Crystal record: RbMgAsBrCl5 (P1)

This crystal was derived from RbMgBiCl6 (P312) by replacing Bi by As, then replacing 16.7% of the Cl by Br in an ordered pattern.

Structure relaxed by HSE06 in our DFT code. Also run on that structure: G0W0@r2SCAN (VASP). Relaxed separately: r2SCAN (our DFT code) and r2SCAN+SOC (our DFT code).

Computing times, on virtual CPUs of a shared AMD EPYC server
Method | k-points | One run
HSE06 (our DFT code) | 3×3×2 | 1.7 min on 1 CPU
r2SCAN (our DFT code) | 5×5×4 | 2.1 min on 1 CPU
r2SCAN+SOC (our DFT code) | 5×5×4 | 3.8 min on 2 CPUs
G0W0@r2SCAN (VASP) | 3×3×2 | not given
evGW0@r2SCAN (VASP) | 2×2×2 | not given
One run is the wall time to compute the 9-atom cell from scratch, at fixed geometry with those k-points, plus any analysis of its bands, orbitals and charges, which differs between methods. Semilocal runs correct the energies, forces and stresses of HSE06 (our DFT code) for a coarse k-mesh, and a single run's time leaves them out.

The G0W0@r2SCAN k-mesh misses a band edge, which was reached by a step of 0.10 eV along the r2SCAN bands. The formation energy's elemental references include the Br2 molecule. The HSE06 k-mesh is coarse, which can put its gap about 0.05 eV off.

The crystal is triclinic (P1). Its primitive cell in POSCAR format:
RbMgAsBrCl5
1.0
6.5052 0.0036 0.2123
-3.2495 5.774 -0.0916
0.2379 0.0188 7.4662
Mg Br Cl Rb As
1 1 5 1 1
Direct
0.6725 0.3369 0.5098
0.3829 0.9954 0.2874
0.0234 0.3711 0.3191
0.6464 0.625 0.3135
0.991 0.6286 0.6944
0.6164 0.0018 0.6898
0.3646 0.3754 0.6972
0.9664 0 0.9901
0.3363 0.6658 0.4987

Rb has 1 Br at 3.62 and 5 Cl at 3.30 to 3.33 Å; Mg has 1 Br at 2.73 and 5 Cl at 2.48 to 2.53 Å; As has 1 Br at 2.61 and 5 Cl at 2.46 to 2.55 Å.

At 0 K, HSE06 finds no imaginary vibration at the zone centre.

Method | Band gap (eV) | Formation energy (eV/atom) | Volume per atom (Å³) | Harmonic-mean electron mass (m_e)
HSE06 | 4.36 | −1.409 | 31.14 | n/a
G0W0@r2SCAN | 5.55 | n/a | n/a | n/a
r2SCAN | 3.72 | −1.534 | 30.67 | 1.654
r2SCAN+SOC | n/a | −1.534 | 30.68 | n/a

The self-consistent evGW0@r2SCAN in the program VASP gives a band gap of 5.88 eV.